Relaxed structures: CdZn7S5Se3

In CdZn7S5Se3, one S atom in 15 (site 2 of 5) was replaced by N or Sb. All runs used one cell of 48 atoms, in which the atoms and the lattice relaxed.

CdZn7S5Se3 (P3m1), relaxed in r2SCAN+D4:
{"group": "P3m1", "cell": {"a": 3.904, "c": 25.673}, "sites": [["Cd", "1a", 0, 0, 0.879], ["S", "1a", 0, 0, 0.344], ["S", "1a", 0, 0, 0.9773], ["S", "1b", "1/3", "2/3", 0.8385], ["S", "1c", "2/3", "1/3", 0.0962], ["S", "1c", "2/3", "1/3", 0.5914], ["Se", "1a", 0, 0, 0.7144], ["Se", "1b", "1/3", "2/3", 0.2191], ["Se", "1b", "1/3", "2/3", 0.467], ["Zn", "1a", 0, 0, 0.2535], ["Zn", "1a", 0, 0, 0.6193], ["Zn", "1b", "1/3", "2/3", 0.124], ["Zn", "1b", "1/3", "2/3", 0.3719], ["Zn", "1b", "1/3", "2/3", 0.7484], ["Zn", "1c", "2/3", "1/3", 0.0055], ["Zn", "1c", "2/3", "1/3", 0.501]]}

N substituting for S (site 2 of 5) in CdZn7S5Se3 (P3m1), 1 in 15, relaxed in r2SCAN:
{"group": "P31m", "cell": {"a": 6.719, "c": 25.724}, "sites": [["Cd", "1a", 0, 0, 0.1045], ["Cd", "2b", "1/3", "2/3", 0.1184], ["N", "1a", 0, 0, 0.0208], ["S", "1a", 0, 0, 0.6576], ["S", "2b", "1/3", "2/3", 0.0219], ["S", "2b", "1/3", "2/3", 0.6572], ["S", "3c", 0, 0.3207, 0.1586], ["S", "3c", 0, 0.6659, 0.4079], ["S", "3c", 0, 0.6691, 0.9073], ["Se", "1a", 0, 0, 0.2851], ["Se", "2b", "1/3", "2/3", 0.2832], ["Se", "3c", 0, 0.3329, 0.5334], ["Se", "3c", 0, 0.3342, 0.7836], ["Zn", "1a", 0, 0, 0.3799], ["Zn", "1a", 0, 0, 0.7486], ["Zn", "2b", "1/3", "2/3", 0.3786], ["Zn", "2b", "1/3", "2/3", 0.748], ["Zn", "3c", 0, 0.3303, 0.2473], ["Zn", "3c", 0, 0.333, 0.6289], ["Zn", "3c", 0, 0.3344, 0.8806], ["Zn", "3c", 0, 0.6661, 0.4983], ["Zn", "3c", 0, 0.7156, 0]]}

N substituting for S (site 2 of 5) in CdZn7S5Se3 (P3m1), 1 in 15, relaxed in PBEsol:
{"group": "P31m", "cell": {"a": 6.675, "c": 25.562}, "sites": [["Cd", "1a", 0, 0, 0.8953], ["Cd", "2b", "1/3", "2/3", 0.8819], ["N", "1a", 0, 0, 0.979], ["S", "1a", 0, 0, 0.3423], ["S", "2b", "1/3", "2/3", 0.3427], ["S", "2b", "1/3", "2/3", 0.9783], ["S", "3c", 0, 0.3311, 0.0923], ["S", "3c", 0, 0.3342, 0.5923], ["S", "3c", 0, 0.6791, 0.842], ["Se", "1a", 0, 0, 0.7151], ["Se", "2b", "1/3", "2/3", 0.717], ["Se", "3c", 0, 0.6658, 0.216], ["Se", "3c", 0, 0.6671, 0.4665], ["Zn", "1a", 0, 0, 0.2513], ["Zn", "1a", 0, 0, 0.6202], ["Zn", "2b", "1/3", "2/3", 0.2519], ["Zn", "2b", "1/3", "2/3", 0.6217], ["Zn", "3c", 0, 0.2852, 0.9995], ["Zn", "3c", 0, 0.334, 0.502], ["Zn", "3c", 0, 0.6657, 0.119], ["Zn", "3c", 0, 0.667, 0.371], ["Zn", "3c", 0, 0.6697, 0.7531]]}

N substituting for S (site 2 of 5) in CdZn7S5Se3 (P3m1), 1 in 15, relaxed in r2SCAN+D4:
{"group": "P31m", "cell": {"a": 6.692, "c": 25.634}, "sites": [["Cd", "1a", 0, 0, 0.1043], ["Cd", "2b", "1/3", "2/3", 0.1182], ["N", "1a", 0, 0, 0.0206], ["S", "1a", 0, 0, 0.6577], ["S", "2b", "1/3", "2/3", 0.0217], ["S", "2b", "1/3", "2/3", 0.6572], ["S", "3c", 0, 0.3205, 0.1586], ["S", "3c", 0, 0.6658, 0.4079], ["S", "3c", 0, 0.669, 0.9073], ["Se", "1a", 0, 0, 0.2852], ["Se", "2b", "1/3", "2/3", 0.2833], ["Se", "3c", 0, 0.3329, 0.5335], ["Se", "3c", 0, 0.3342, 0.7837], ["Zn", "1a", 0, 0, 0.3801], ["Zn", "1a", 0, 0, 0.7486], ["Zn", "2b", "1/3", "2/3", 0.3787], ["Zn", "2b", "1/3", "2/3", 0.748], ["Zn", "3c", 0, 0.3303, 0.2473], ["Zn", "3c", 0, 0.333, 0.6289], ["Zn", "3c", 0, 0.3345, 0.8806], ["Zn", "3c", 0, 0.666, 0.4983], ["Zn", "3c", 0, 0.7152, 0.9999]]}

Sb substituting for S (site 2 of 5) in CdZn7S5Se3 (P3m1), 1 in 15, spin-polarized, relaxed in r2SCAN:
{"group": "P31m", "cell": {"a": 6.812, "c": 25.989}, "sites": [["Cd", "1a", 0, 0, 0.869], ["Cd", "2b", "1/3", "2/3", 0.8781], ["S", "1a", 0, 0, 0.3456], ["S", "2b", "1/3", "2/3", 0.345], ["S", "2b", "1/3", "2/3", 0.9775], ["S", "3c", 0, 0.3325, 0.59], ["S", "3c", 0, 0.3375, 0.0999], ["S", "3c", 0, 0.6571, 0.8346], ["Sb", "1a", 0, 0, 0.973], ["Se", "1a", 0, 0, 0.7132], ["Se", "2b", "1/3", "2/3", 0.7111], ["Se", "3c", 0, 0.6662, 0.467], ["Se", "3c", 0, 0.6677, 0.2217], ["Zn", "1a", 0, 0, 0.256], ["Zn", "1a", 0, 0, 0.6186], ["Zn", "2b", "1/3", "2/3", 0.2552], ["Zn", "2b", "1/3", "2/3", 0.617], ["Zn", "3c", 0, 0.3326, 0.5004], ["Zn", "3c", 0, 0.3545, 0.0101], ["Zn", "3c", 0, 0.6628, 0.7455], ["Zn", "3c", 0, 0.6662, 0.3727], ["Zn", "3c", 0, 0.669, 0.1274]]}

Sb substituting for S (site 2 of 5) in CdZn7S5Se3 (P3m1), 1 in 15, spin-polarized, relaxed in PBEsol:
{"group": "P31m", "cell": {"a": 6.767, "c": 25.819}, "sites": [["Cd", "1a", 0, 0, 0.8693], ["Cd", "2b", "1/3", "2/3", 0.8784], ["S", "1a", 0, 0, 0.3456], ["S", "2b", "1/3", "2/3", 0.345], ["S", "2b", "1/3", "2/3", 0.9771], ["S", "3c", 0, 0.3324, 0.5902], ["S", "3c", 0, 0.3376, 0.0997], ["S", "3c", 0, 0.6572, 0.835], ["Sb", "1a", 0, 0, 0.9732], ["Se", "1a", 0, 0, 0.7135], ["Se", "2b", "1/3", "2/3", 0.7113], ["Se", "3c", 0, 0.6661, 0.4669], ["Se", "3c", 0, 0.6678, 0.2215], ["Zn", "1a", 0, 0, 0.256], ["Zn", "1a", 0, 0, 0.6187], ["Zn", "2b", "1/3", "2/3", 0.2551], ["Zn", "2b", "1/3", "2/3", 0.617], ["Zn", "3c", 0, 0.3326, 0.5006], ["Zn", "3c", 0, 0.355, 0.0097], ["Zn", "3c", 0, 0.6627, 0.746], ["Zn", "3c", 0, 0.6662, 0.3725], ["Zn", "3c", 0, 0.6693, 0.127]]}

Sb substituting for S (site 2 of 5) in CdZn7S5Se3 (P3m1), 1 in 15, spin-polarized, relaxed in r2SCAN+D4:
{"group": "P31m", "cell": {"a": 6.784, "c": 25.897}, "sites": [["Cd", "1a", 0, 0, 0.8689], ["Cd", "2b", "1/3", "2/3", 0.8785], ["S", "1a", 0, 0, 0.3456], ["S", "2b", "1/3", "2/3", 0.345], ["S", "2b", "1/3", "2/3", 0.9776], ["S", "3c", 0, 0.3324, 0.59], ["S", "3c", 0, 0.3375, 0.0999], ["S", "3c", 0, 0.6566, 0.8346], ["Sb", "1a", 0, 0, 0.973], ["Se", "1a", 0, 0, 0.7132], ["Se", "2b", "1/3", "2/3", 0.711], ["Se", "3c", 0, 0.6661, 0.4669], ["Se", "3c", 0, 0.6677, 0.2217], ["Zn", "1a", 0, 0, 0.256], ["Zn", "1a", 0, 0, 0.6186], ["Zn", "2b", "1/3", "2/3", 0.2552], ["Zn", "2b", "1/3", "2/3", 0.6169], ["Zn", "3c", 0, 0.3326, 0.5005], ["Zn", "3c", 0, 0.3544, 0.0101], ["Zn", "3c", 0, 0.6627, 0.7455], ["Zn", "3c", 0, 0.6662, 0.3727], ["Zn", "3c", 0, 0.6692, 0.1273]]}
